Relaxed structures: ZnSnAs2

In ZnSnAs2, every As atom was replaced by P or Sb. Each began in the structure of ZnSnAs2, and the atoms and the lattice relaxed within its symmetry.

ZnSnP2 (I-42d), relaxed in LDA (SIESTA):
{"group": "I-42d", "cell": {"a": 5.592, "c": 11.238}, "sites": [["P", "8d", 0.2232, 0.25, 0.125], ["Sn", "4b", 0, 0, 0.5], ["Zn", "4a", 0, 0, 0]]}

ZnSnP2 (I-42d), held on the lattice of ZnSnAs2, relaxed in PBEsol (VASP):
{"group": "I-42d", "cell": {"a": 5.845, "c": 11.747}, "sites": [["P", "8d", 0.2306, 0.25, 0.125], ["Sn", "4b", 0, 0, 0.5], ["Zn", "4a", 0, 0, 0]]}

ZnSnP2 (I-42d), held on the lattice of ZnSnAs2, relaxed in PBE (GPAW):
{"group": "I-42d", "cell": {"a": 5.934, "c": 11.916}, "sites": [["P", "8d", 0.2332, 0.25, 0.125], ["Sn", "4b", 0, 0, 0.5], ["Zn", "4a", 0, 0, 0]]}

ZnSnP2 (I-42d), held on the lattice of ZnSnAs2, relaxed in LDA (SIESTA):
{"group": "I-42d", "cell": {"a": 5.805, "c": 11.695}, "sites": [["P", "8d", 0.2262, 0.25, 0.125], ["Sn", "4b", 0, 0, 0.5], ["Zn", "4a", 0, 0, 0]]}
